Relaxed structures: Rh4PtAl5

One point defect at a time was put into Rh4PtAl5: Al vacancy (site 2 of 3); Al vacancy (site 3 of 3); Rh vacancy (site 1 of 2). The perfect cell has 40 atoms. Its lattice was held, and the atoms relaxed.

Rh4PtAl5 (P4/mmm), relaxed in PBEsol:
{"group": "P4/mmm", "cell": {"a": 2.943, "c": 15.454}, "sites": [["Al", "1d", 0.5, 0.5, 0.5], ["Al", "2h", 0.5, 0.5, 0.1073], ["Al", "2h", 0.5, 0.5, 0.3043], ["Pt", "1a", 0, 0, 0], ["Rh", "2g", 0, 0, 0.2064], ["Rh", "2g", 0, 0, 0.4027]]}

A neutral Al vacancy (site 2 of 3) in Rh4PtAl5 (P4/mmm), 40-atom cell, relaxed in r2SCAN:
{"group": "I4mm", "cell": {"a": 5.901, "c": 30.926}, "sites": [["Al", "2a", 0, 0, 0.0987], ["Al", "2a", 0, 0, 0.1983], ["Al", "2a", 0, 0, 0.3995], ["Al", "2a", 0, 0, 0.499], ["Al", "2a", 0, 0, 0.5985], ["Al", "2a", 0, 0, 0.7001], ["Al", "2a", 0, 0, 0.8039], ["Al", "2a", 0, 0, 0.8987], ["Al", "2a", 0, 0, 0.999], ["Al", "4b", 0, 0.5, 0.0985], ["Al", "4b", 0, 0.5, 0.198], ["Al", "4b", 0, 0.5, 0.3039], ["Al", "4b", 0, 0.5, 0.4003], ["Al", "4b", 0, 0.5, 0.4991], ["Pt", "8c", 0.2479, 0.2479, 0.2517], ["Rh", "8c", 0.2492, 0.2492, 0.3517], ["Rh", "8c", 0.2495, 0.2495, 0.6484], ["Rh", "8c", 0.2498, 0.2498, 0.9499], ["Rh", "8c", 0.2499, 0.2499, 0.0485]]}

A neutral Al vacancy (site 2 of 3) in Rh4PtAl5 (P4/mmm), 40-atom cell, relaxed in PBEsol:
{"group": "I4mm", "cell": {"a": 5.886, "c": 30.907}, "sites": [["Al", "2a", 0, 0, 0.0986], ["Al", "2a", 0, 0, 0.1983], ["Al", "2a", 0, 0, 0.3995], ["Al", "2a", 0, 0, 0.4989], ["Al", "2a", 0, 0, 0.5984], ["Al", "2a", 0, 0, 0.7001], ["Al", "2a", 0, 0, 0.804], ["Al", "2a", 0, 0, 0.8987], ["Al", "2a", 0, 0, 0.999], ["Al", "4b", 0, 0.5, 0.0984], ["Al", "4b", 0, 0.5, 0.198], ["Al", "4b", 0, 0.5, 0.304], ["Al", "4b", 0, 0.5, 0.4003], ["Al", "4b", 0, 0.5, 0.4991], ["Pt", "8c", 0.2476, 0.2476, 0.252], ["Rh", "8c", 0.249, 0.249, 0.3516], ["Rh", "8c", 0.2494, 0.2494, 0.6484], ["Rh", "8c", 0.2498, 0.2498, 0.9499], ["Rh", "8c", 0.2499, 0.2499, 0.0484]]}

A neutral Al vacancy (site 3 of 3) in Rh4PtAl5 (P4/mmm), 40-atom cell, relaxed in r2SCAN:
{"group": "I4mm", "cell": {"a": 5.901, "c": 30.926}, "sites": [["Al", "2a", 0, 0, 0.097], ["Al", "2a", 0, 0, 0.1972], ["Al", "2a", 0, 0, 0.3062], ["Al", "2a", 0, 0, 0.4977], ["Al", "2a", 0, 0, 0.5969], ["Al", "2a", 0, 0, 0.697], ["Al", "2a", 0, 0, 0.8074], ["Al", "2a", 0, 0, 0.9022], ["Al", "2a", 0, 0, 0.9965], ["Al", "4b", 0, 0.5, 0.0971], ["Al", "4b", 0, 0.5, 0.197], ["Al", "4b", 0, 0.5, 0.3055], ["Al", "4b", 0, 0.5, 0.402], ["Al", "4b", 0, 0.5, 0.4982], ["Pt", "8c", 0.2496, 0.2496, 0.7518], ["Rh", "8c", 0.2484, 0.2484, 0.4502], ["Rh", "8c", 0.2486, 0.2486, 0.3535], ["Rh", "8c", 0.2497, 0.2497, 0.0477], ["Rh", "8c", 0.2499, 0.2499, 0.1468]]}

A neutral Al vacancy (site 3 of 3) in Rh4PtAl5 (P4/mmm), 40-atom cell, relaxed in PBEsol:
{"group": "I4mm", "cell": {"a": 5.886, "c": 30.907}, "sites": [["Al", "2a", 0, 0, 0.097], ["Al", "2a", 0, 0, 0.1971], ["Al", "2a", 0, 0, 0.3064], ["Al", "2a", 0, 0, 0.4976], ["Al", "2a", 0, 0, 0.5968], ["Al", "2a", 0, 0, 0.6969], ["Al", "2a", 0, 0, 0.8075], ["Al", "2a", 0, 0, 0.9022], ["Al", "2a", 0, 0, 0.9965], ["Al", "4b", 0, 0.5, 0.097], ["Al", "4b", 0, 0.5, 0.1969], ["Al", "4b", 0, 0.5, 0.3056], ["Al", "4b", 0, 0.5, 0.4021], ["Al", "4b", 0, 0.5, 0.4982], ["Pt", "8c", 0.2495, 0.2495, 0.7519], ["Rh", "8c", 0.2482, 0.2482, 0.4501], ["Rh", "8c", 0.2483, 0.2483, 0.3536], ["Rh", "8c", 0.2496, 0.2496, 0.0476], ["Rh", "8c", 0.25, 0.25, 0.1467]]}

A neutral Rh vacancy (site 1 of 2) in Rh4PtAl5 (P4/mmm), 40-atom cell, relaxed in r2SCAN:
{"group": "I4mm", "cell": {"a": 5.901, "c": 30.926}, "sites": [["Al", "8c", 0.2431, 0.2431, 0.0552], ["Al", "8c", 0.2433, 0.2433, 0.1503], ["Al", "8c", 0.2463, 0.2463, 0.4472], ["Al", "8c", 0.2493, 0.2493, 0.7491], ["Al", "8c", 0.25, 0.25, 0.3479], ["Pt", "2a", 0, 0, 0.504], ["Pt", "2a", 0, 0, 0.998], ["Pt", "4b", 0, 0.5, 0.0016], ["Rh", "2a", 0, 0, 0.2014], ["Rh", "2a", 0, 0, 0.2985], ["Rh", "2a", 0, 0, 0.3966], ["Rh", "2a", 0, 0, 0.6032], ["Rh", "2a", 0, 0, 0.7003], ["Rh", "2a", 0, 0, 0.799], ["Rh", "2a", 0, 0, 0.8982], ["Rh", "4b", 0, 0.5, 0.1025], ["Rh", "4b", 0, 0.5, 0.2], ["Rh", "4b", 0, 0.5, 0.2981], ["Rh", "4b", 0, 0.5, 0.3971]]}

A neutral Rh vacancy (site 1 of 2) in Rh4PtAl5 (P4/mmm), 40-atom cell, relaxed in PBEsol:
{"group": "I4mm", "cell": {"a": 5.886, "c": 30.907}, "sites": [["Al", "8c", 0.2427, 0.2427, 0.0553], ["Al", "8c", 0.243, 0.243, 0.1503], ["Al", "8c", 0.2461, 0.2461, 0.4472], ["Al", "8c", 0.2492, 0.2492, 0.7491], ["Al", "8c", 0.2499, 0.2499, 0.8478], ["Pt", "2a", 0, 0, 0.5042], ["Pt", "2a", 0, 0, 0.9979], ["Pt", "4b", 0, 0.5, 0.0016], ["Rh", "2a", 0, 0, 0.2015], ["Rh", "2a", 0, 0, 0.2984], ["Rh", "2a", 0, 0, 0.3965], ["Rh", "2a", 0, 0, 0.6032], ["Rh", "2a", 0, 0, 0.7001], ["Rh", "2a", 0, 0, 0.7989], ["Rh", "2a", 0, 0, 0.8983], ["Rh", "4b", 0, 0.5, 0.1026], ["Rh", "4b", 0, 0.5, 0.1999], ["Rh", "4b", 0, 0.5, 0.298], ["Rh", "4b", 0, 0.5, 0.3971]]}
